Crystal record: AgCuHgSiS4 (I-4)

The starting structure is a calculated one from the Open Quantum Materials Database.

The geometry is from HSE06 (VASP, 500 eV cutoff) under symmetry constraints. Values from r2SCAN (VASP) and the machine-learned potential PET-OMAD-S+D3(BJ) follow a separate relaxation.

Computing times, on virtual CPUs of a shared Intel Xeon server
Method | k-points | One run
HSE06 (VASP) | 4×4×4 | not given
r2SCAN (VASP) | 6×6×6 | not given
revTPSS (VASP) | 6×6×6 | not given
TASK (GPAW) | 6×6×6 | 4 min on 2 CPUs
r2SCAN50 (VASP) | 3×3×3 | not given
PET-OMAD-S+D3(BJ) | n/a | under 1 s on 1 CPU
One run is the wall time to compute the 8-atom cell from scratch, at fixed geometry with those k-points, plus any analysis of its bands, orbitals and charges, which differs between methods. Semilocal runs correct the energies, forces and stresses of HSE06 (VASP) for a coarse k-mesh, and a single run's time leaves them out.

Spin-orbit coupling is left out of the properties listed below, though the crystal holds Hg. The formation energy's elemental references include the S8 molecule.

The crystal is tetragonal (I-4). Its primitive cell in extended XYZ format, in Å:
8
Lattice="-2.7752 2.7752 5.4355 2.7752 -2.7752 5.4355 2.7752 2.7752 -5.4355" pbc="T T T"
Si 0 2.775 2.718
S 1.488 -1.104 6.852
S 1.671 1.288 -1.417
S 1.288 3.879 1.417
S 1.104 1.488 4.019
Cu 0 0 5.435
Ag 0 0 0
Hg 2.775 0 2.718

Si has 4 S at 2.14 Å; Cu has 4 S at 2.33 Å; Ag has 4 S at 2.54 Å.

At 0 K, PET-OMAD-S+D3(BJ) finds no imaginary vibration in a supercell of 64 atoms.

Property | HSE06 | r2SCAN | PET-OMAD-S+D3(BJ)
Band gap (eV) | 1.57 | 0.61 | n/a
Formation energy (eV/atom) | −0.460 | −0.458 | −0.450
Volume per atom (Å³) | 20.93 | 20.69 | 19.50
Bulk modulus (GPa) | n/a | n/a | 81
Harmonic-mean electron mass (m_e) | n/a | 0.166 | n/a
Harmonic-mean hole mass (m_e) | n/a | 0.44 | n/a

In HSE06 the gap is direct; the valence edge is mainly S p and Cu d; the conduction edge is mainly Hg s and S s. r2SCAN50 typically makes a semiconductor's gap 2.2 eV too wide. The hybrid r2SCAN50 in the program VASP disagrees on the band gap, giving 4.19 eV.